Monoclinic Mg4VPAs6 from first principles

This crystal was modelled from Mg2PN3 (Cmc21) by replacing N by As, then replacing 50% of the P by V in an ordered pattern.

Method
The geometry is from r2SCAN (our DFT code, 500 eV cutoff) under symmetry constraints. Values from the hybrid HSE06 (VASP) and PBEsol (our DFT code) follow a separate relaxation.

Computing times, on virtual CPUs of a shared AMD EPYC server
Method | k-points | One run
r2SCAN (our DFT code) | 4×4×4 | 1.9 min on 1 CPU
r2SCAN (GPAW) | 4×4×4 | not given
PBEsol (our DFT code) | 4×4×4 | 69 s on 1 CPU
r2SCAN+rVV10 (VASP) | 4×4×4 | not given
MS-PBEl (VASP) | 4×4×4 | not given
B3PW91 (VASP) | 3×3×2 | not given
HSE06 (VASP) | 3×3×3 | not given
One run is the wall time to compute the 12-atom cell from scratch, at fixed geometry with those k-points, plus any analysis of its bands, orbitals and charges, which differs between methods. Semilocal runs correct the energies, forces and stresses of HSE06 (VASP) for a coarse k-mesh, and a single run's time leaves them out.

The formation energy's elemental references include orthorhombic P. The HSE06 k-mesh is coarse, which can put its gap about 0.1 eV off.

Structure
{"space_group": "Cm (No. 8)", "abc_angstrom": [7.165, 12.292, 6.735], "angles": [90, 90.74, 90], "sites": [["As", "2a", 0.6418, 0, 0.1125], ["As", "2a", 0.3544, 0, 0.6452], ["As", "4b", 0.3148, 0.3501, 0.5725], ["As", "4b", 0.1878, 0.1541, 0.0857], ["Mg", "4b", 0.3403, 0.3367, 0.9612], ["Mg", "4b", 0.1671, 0.163, 0.4742], ["V", "2a", 0.6462, 0, 0.4759], ["P", "2a", 0.3376, 0, 0.9919]]}

Properties
Property | r2SCAN | HSE06 | PBEsol
Band gap (eV) | 0.02 | 0.57 | 0.00
Formation energy (eV/atom) | −0.349 | −0.319 | −0.172
Volume per atom (Å³) | 24.71 | 24.60 | 24.50
Bulk modulus (GPa) | n/a | n/a | 54
Harmonic-mean electron mass (m_e) | n/a | 0.724 | n/a
Shear modulus (GPa) | n/a | n/a | 11

Stability
At 0 K, r2SCAN finds no imaginary vibration at the zone centre, though the machine-learned potential PET-OMAD-S finds it unstable, with imaginary vibration in a supercell of 24 atoms (down to 26i cm⁻¹).